Orthorhombic SnBi2Se4 from first principles

This crystal was derived from SnSb2Se4 (I-4m2; itself made from GeSb2Te4 by substitution) by replacing Sb by Bi, then rearranging the Sn and Bi atoms into a pattern of space group Cccm.

PBEsol: plane-wave DFT (VASP), gave the structure
PET-MAD-S 1.6: machine-learned potential, relaxed for itself

Computing times, on virtual CPUs of a shared server
Method | k-points | One run
PBEsol (VASP) | 5×5×4 | 5.3 min on 2 CPUs
PET-MAD-S 1.6 | n/a | under 1 s on 1 CPU
One run is the wall time to compute the 14-atom cell from scratch, at fixed geometry with those k-points, plus any analysis of its bands, orbitals and charges, which differs between methods.

A machine-learned potential finds that this structure, once disturbed, distorts and gains at least 17 meV per atom.

Formation energy (eV/atom): PBEsol gives −0.314, PET-MAD-S 1.6 gives −0.346
Volume per atom (Å³): PBEsol gives 28.50, PET-MAD-S 1.6 gives 29.32

It has no band gap in PBEsol. The tight-binding model GFN1-xTB disagrees on the volume per atom, giving 25.49 Å³.

At 0 K, PET-MAD-S 1.6 finds it unstable, with imaginary vibration at the zone centre (down to 85i cm⁻¹).

Orthorhombic, Cccm (No. 66), with a = 8.288 Å, b = 11.613 Å, c = 8.291 Å
Se 8l (0.249, 0.0024, 0), 8h (0, 0.2493, 1/4)
Sn 4a (0, 0, 1/4)
Bi 4b (0, 1/2, 1/4), 4f (1/4, 3/4, 0)

Sn has 6 Se at 2.90 to 2.92 Å; Bi has 6 Se at 2.91 to 2.94 Å.